Relaxed structures: TaMoIr2Si2

In TaMoIr2Si2, a fraction x of the Ta atoms was replaced by Nb. Every composition used one cell of 12 atoms with 2 of these sites, and the atoms and the lattice relaxed.

TaMoIr2Si2 (Pmc21), spin-polarized, relaxed in r2SCAN (VASP) (doubtful):
{"group": "Pmc2_1", "cell": {"a": 3.803, "b": 7.197, "c": 6.351}, "sites": [["Ir", "2a", 0, 0.1836, 0.3518], ["Ir", "2b", 0.5, 0.3113, 0.646], ["Mo", "2a", 0, 0.4182, 0.9733], ["Si", "2a", 0, 0.1308, 0.7325], ["Si", "2b", 0.5, 0.3821, 0.2711], ["Ta", "2b", 0.5, 0.083, 0.0253]]}

TaMoIr2Si2 (Pmc21), spin-polarized, relaxed in PBE (SIESTA) (doubtful):
{"group": "Pmc2_1", "cell": {"a": 3.834, "b": 7.255, "c": 6.364}, "sites": [["Ir", "2a", 0, 0.1838, 0.3512], ["Ir", "2b", 0.5, 0.3102, 0.6463], ["Mo", "2a", 0, 0.4194, 0.9733], ["Si", "2a", 0, 0.1311, 0.7345], ["Si", "2b", 0.5, 0.3818, 0.2686], ["Ta", "2b", 0.5, 0.0827, 0.0262]]}

TaNbMo2Ir4Si4 (Pm), spin-polarized, relaxed in r2SCAN (VASP) (doubtful):
{"group": "Pm", "cell": {"a": 6.363, "b": 3.806, "c": 7.198, "beta": 90.04}, "sites": [["Ir", "1a", 0.3539, 0, 0.8154], ["Ir", "1a", 0.8504, 0, 0.1864], ["Ir", "1b", 0.1463, 0.5, 0.3122], ["Ir", "1b", 0.6456, 0.5, 0.6875], ["Mo", "1a", 0.4728, 0, 0.4179], ["Mo", "1a", 0.9737, 0, 0.5812], ["Nb", "1b", 0.0253, 0.5, 0.9172], ["Si", "1a", 0.2317, 0, 0.1303], ["Si", "1a", 0.7328, 0, 0.8694], ["Si", "1b", 0.2714, 0.5, 0.6186], ["Si", "1b", 0.7714, 0.5, 0.3815], ["Ta", "1b", 0.5249, 0.5, 0.0824]]}

TaNbMo2Ir4Si4 (Pm), spin-polarized, relaxed in PBE (SIESTA) (doubtful):
{"group": "Pm", "cell": {"a": 6.374, "b": 3.833, "c": 7.253, "beta": 90.08}, "sites": [["Ir", "1a", 0.3534, 0, 0.815], ["Ir", "1a", 0.8498, 0, 0.1865], ["Ir", "1b", 0.1468, 0.5, 0.3109], ["Ir", "1b", 0.6457, 0.5, 0.6889], ["Mo", "1a", 0.473, 0, 0.419], ["Mo", "1a", 0.9734, 0, 0.5803], ["Nb", "1b", 0.0261, 0.5, 0.9175], ["Si", "1a", 0.2331, 0, 0.1298], ["Si", "1a", 0.7357, 0, 0.8692], ["Si", "1b", 0.2679, 0.5, 0.6195], ["Si", "1b", 0.7692, 0.5, 0.3815], ["Ta", "1b", 0.5259, 0.5, 0.082]]}

NbMoIr2Si2 (Pmc21), spin-polarized, relaxed in r2SCAN (VASP) (doubtful):
{"group": "Pmc2_1", "cell": {"a": 3.81, "b": 7.201, "c": 6.374}, "sites": [["Ir", "2a", 0, 0.1875, 0.3525], ["Ir", "2b", 0.5, 0.3135, 0.6459], ["Mo", "2a", 0, 0.4184, 0.9732], ["Nb", "2b", 0.5, 0.0821, 0.0249], ["Si", "2a", 0, 0.1302, 0.7319], ["Si", "2b", 0.5, 0.3808, 0.2717]]}

NbMoIr2Si2 (Pmc21), spin-polarized, relaxed in PBE (SIESTA) (doubtful):
{"group": "Pmc2_1", "cell": {"a": 3.832, "b": 7.253, "c": 6.384}, "sites": [["Ir", "2a", 0, 0.1876, 0.352], ["Ir", "2b", 0.5, 0.3119, 0.6463], ["Mo", "2a", 0, 0.4192, 0.9732], ["Nb", "2b", 0.5, 0.0819, 0.0258], ["Si", "2a", 0, 0.1296, 0.7341], ["Si", "2b", 0.5, 0.3803, 0.2686]]}
